Relaxed structures: RbLiH2O2

In RbLiH2O2, every Rb atom was replaced by K, Ag or Cs. Each began in the structure of RbLiH2O2, and the atoms and the lattice relaxed within its symmetry.

RbLiH2O2 (Pm), unstable to distortion according to a learned potential, relaxed in PBEsol (VASP):
{"group": "Pm", "cell": {"a": 4.494, "b": 3.602, "c": 5.219, "beta": 102.9}, "sites": [["H", "1a", 0.4517, 0, 0.5599], ["H", "1b", 0.4402, 0.5, 0.4137], ["Li", "1b", 0.3709, 0.5, 0.8712], ["O", "1a", 0.4002, 0, 0.7324], ["O", "1b", 0.4248, 0.5, 0.2248], ["Rb", "1a", 0.9122, 0, 0.1981]]}

KLiH2O2 (Pm), unstable to distortion according to a learned potential, relaxed in PBEsol (VASP):
{"group": "Pm", "cell": {"a": 4.184, "b": 3.542, "c": 5.292, "beta": 107.38}, "sites": [["H", "1a", 0.4885, 0, 0.5775], ["H", "1b", 0.4397, 0.5, 0.407], ["K", "1a", 0.9081, 0, 0.2062], ["Li", "1b", 0.3472, 0.5, 0.863], ["O", "1a", 0.3977, 0, 0.7275], ["O", "1b", 0.4189, 0.5, 0.2188]]}

CsLiH2O2 (Pm), held on the lattice of RbLiH2O2, relaxed in PBEsol (VASP):
{"group": "Pm", "cell": {"a": 4.493, "b": 3.602, "c": 5.219, "beta": 102.9}, "sites": [["Cs", "1a", 0.9297, 0, 0.1608], ["H", "1a", 0.4345, 0, 0.5691], ["H", "1b", 0.4526, 0.5, 0.4227], ["Li", "1b", 0.3611, 0.5, 0.8769], ["O", "1a", 0.3621, 0, 0.7326], ["O", "1b", 0.46, 0.5, 0.2379]]}
